Relaxed structures: ZnSiN2

Biaxial strain was applied to ZnSiN2 in the (0001) plane. Positive strain is tensile. Indices refer to the conventional cell of the ordered crystal (R3m). The atoms and the rest of the lattice relaxed, so that the only stress is the imposed one.

ZnSiN2 (R3m), -0.8% biaxial strain in the (0001) plane, relaxed in PBEsol (VASP):
{"group": "R3m", "cell": {"a": 3.034, "c": 15.558}, "sites": [["N", "3a", 0, 0, 0.387], ["N", "3a", 0, 0, 0.8678], ["Si", "3a", 0, 0, 0.4931], ["Zn", "3a", 0, 0, 0.0021]]}

ZnSiN2 (R3m), -1.6% biaxial strain in the (0001) plane, relaxed in PBEsol (VASP):
{"group": "R3m", "cell": {"a": 3.01, "c": 15.623}, "sites": [["N", "3a", 0, 0, 0.3875], ["N", "3a", 0, 0, 0.868], ["Si", "3a", 0, 0, 0.493], ["Zn", "3a", 0, 0, 0.0015]]}

ZnSiN2 (R3m), -2.4% biaxial strain in the (0001) plane, relaxed in PBEsol (VASP):
{"group": "R3m", "cell": {"a": 2.985, "c": 15.69}, "sites": [["N", "3a", 0, 0, 0.388], ["N", "3a", 0, 0, 0.8683], ["Si", "3a", 0, 0, 0.4928], ["Zn", "3a", 0, 0, 0.0009]]}

ZnSiN2 (R3m), -2.4% biaxial strain in the (0001) plane, other dimensions held, relaxed in PBEsol (VASP):
{"group": "R3m", "cell": {"a": 2.985, "c": 15.493}, "sites": [["N", "3a", 0, 0, 0.3874], ["N", "3a", 0, 0, 0.8684], ["Si", "3a", 0, 0, 0.4933], ["Zn", "3a", 0, 0, 0.0008]]}
